Computed properties of Nb12Ga6BC5 (P-31m)

This crystal was built from Nb2GaC (P63/mmc) by replacing 16.7% of the C by B in an ordered pattern.

Structure relaxed by r2SCAN in the program VASP. Relaxed separately: PBEsol (GPAW), the machine-learned potential SevenNet-l3i5 and BEEF-vdW (VASP).

Computing times, on virtual CPUs of a shared Intel Xeon server
Method | k-points | One run
r2SCAN (VASP) | 7×7×2 | not given
r2SCAN (GPAW) | 7×7×2 | 5 min on 8 CPUs
PBEsol (GPAW) | 7×7×2 | 2.8 min on 8 CPUs
BEEF-vdW (VASP) | 7×7×2 | not given
revTPSS (VASP) | 7×7×2 | not given
SevenNet-l3i5 | n/a | 1.4 s on 1 CPU
One run is the wall time to compute the 24-atom cell from scratch, at fixed geometry with those k-points, plus any analysis of its bands, orbitals and charges, which differs between methods.

The formation energy's elemental references include diamond-cubic C. BEEF-vdW is a GGA with nonlocal correlation for dispersion forces, fitted with surface chemistry in mind. The density of states is a broadened average over interpolated bands, and can be 20% or more from the value at the Fermi level itself.

Property | r2SCAN | PBEsol | SevenNet-l3i5 | BEEF-vdW
Formation energy (eV/atom) | −0.629 | −0.618 | −0.542 | −0.558
Volume per atom (Å³) | 14.54 | 14.24 | 14.86 | 14.73
Bulk modulus (GPa) | n/a | n/a | 171 | n/a
Density of states within 0.4 eV of E_F (states/eV per atom) | 0.39 | 0.39 | n/a | 0.41

It has no band gap in r2SCAN, and the states at the Fermi level are mainly Nb d.

At 0 K, SevenNet-l3i5 finds no imaginary vibration at the zone centre. Its r2SCAN energy of mixing from Nb2GaC and Nb2GaB in the P63/mmc structure is −8 meV/atom.

data_Nb12Ga6BC5
_symmetry_space_group_name_H-M 'P-31m'
_symmetry_Int_Tables_number 162
_cell_length_a 5.454
_cell_length_b 5.454
_cell_length_c 13.551
_cell_angle_alpha 90
_cell_angle_beta 90
_cell_angle_gamma 120
loop_
_atom_site_label
_atom_site_fract_x
_atom_site_fract_y
_atom_site_fract_z
B1 0 0 0
C1 0.3333 0.6667 0
C2 0 0 0.5
C3 0.3333 0.6667 0.5
Ga1 0 0.3292 0.251
Nb1 0 0.3337 0.5895
Nb2 0 0.6614 0.0914